Relaxed structures: InAl3N4

Biaxial strain was applied to InAl3N4 in the (0001) plane. Positive strain is tensile. Indices refer to the conventional cell of the ordered crystal (P3m1). The atoms and the rest of the lattice relaxed, so that the only stress is the imposed one.

InAl3N4 (P3m1), -2% biaxial strain in the (0001) plane, relaxed in PBEsol (VASP):
{"group": "P3m1", "cell": {"a": 3.143, "c": 21.161}, "sites": [["Al", "1a", 0, 0, 0.3722], ["Al", "1a", 0, 0, 0.6367], ["Al", "1a", 0, 0, 0.8724], ["Al", "1c", "2/3", "1/3", 0.2546], ["Al", "1c", "2/3", "1/3", 0.7546], ["Al", "1c", "2/3", "1/3", 0.99], ["In", "1a", 0, 0, 0.124], ["In", "1c", "2/3", "1/3", 0.5062], ["N", "1a", 0, 0, 0.2267], ["N", "1a", 0, 0, 0.4603], ["N", "1a", 0, 0, 0.726], ["N", "1a", 0, 0, 0.9616], ["N", "1c", "2/3", "1/3", 0.0782], ["N", "1c", "2/3", "1/3", 0.3438], ["N", "1c", "2/3", "1/3", 0.6089], ["N", "1c", "2/3", "1/3", 0.8437]]}

InAl3N4 (P3m1), +1% biaxial strain in the (0001) plane, relaxed in PBEsol (VASP):
{"group": "P3m1", "cell": {"a": 3.239, "c": 20.797}, "sites": [["Al", "1a", 0, 0, 0.3714], ["Al", "1a", 0, 0, 0.636], ["Al", "1a", 0, 0, 0.8716], ["Al", "1c", "2/3", "1/3", 0.2538], ["Al", "1c", "2/3", "1/3", 0.7538], ["Al", "1c", "2/3", "1/3", 0.9891], ["In", "1a", 0, 0, 0.1222], ["In", "1c", "2/3", "1/3", 0.5045], ["N", "1a", 0, 0, 0.2276], ["N", "1a", 0, 0, 0.4616], ["N", "1a", 0, 0, 0.7271], ["N", "1a", 0, 0, 0.9625], ["N", "1c", "2/3", "1/3", 0.0794], ["N", "1c", "2/3", "1/3", 0.3448], ["N", "1c", "2/3", "1/3", 0.6099], ["N", "1c", "2/3", "1/3", 0.8448]]}

InAl3N4 (P3m1), +2% biaxial strain in the (0001) plane, relaxed in PBEsol (VASP):
{"group": "P3m1", "cell": {"a": 3.271, "c": 20.666}, "sites": [["Al", "1a", 0, 0, 0.3711], ["Al", "1a", 0, 0, 0.6358], ["Al", "1a", 0, 0, 0.8712], ["Al", "1c", "2/3", "1/3", 0.2535], ["Al", "1c", "2/3", "1/3", 0.7535], ["Al", "1c", "2/3", "1/3", 0.9888], ["In", "1a", 0, 0, 0.1215], ["In", "1c", "2/3", "1/3", 0.5039], ["N", "1a", 0, 0, 0.2279], ["N", "1a", 0, 0, 0.4621], ["N", "1a", 0, 0, 0.7275], ["N", "1a", 0, 0, 0.9628], ["N", "1c", "2/3", "1/3", 0.0798], ["N", "1c", "2/3", "1/3", 0.3452], ["N", "1c", "2/3", "1/3", 0.6102], ["N", "1c", "2/3", "1/3", 0.8451]]}

InAl3N4 (P3m1), +2% biaxial strain in the (0001) plane, other dimensions held, relaxed in PBEsol (VASP):
{"group": "P3m1", "cell": {"a": 3.271, "c": 20.923}, "sites": [["Al", "1a", 0, 0, 0.3715], ["Al", "1a", 0, 0, 0.636], ["Al", "1a", 0, 0, 0.8716], ["Al", "1c", "2/3", "1/3", 0.2538], ["Al", "1c", "2/3", "1/3", 0.7538], ["Al", "1c", "2/3", "1/3", 0.9893], ["In", "1a", 0, 0, 0.1219], ["In", "1c", "2/3", "1/3", 0.5041], ["N", "1a", 0, 0, 0.2276], ["N", "1a", 0, 0, 0.4618], ["N", "1a", 0, 0, 0.7271], ["N", "1a", 0, 0, 0.9626], ["N", "1c", "2/3", "1/3", 0.0796], ["N", "1c", "2/3", "1/3", 0.3449], ["N", "1c", "2/3", "1/3", 0.6098], ["N", "1c", "2/3", "1/3", 0.8448]]}
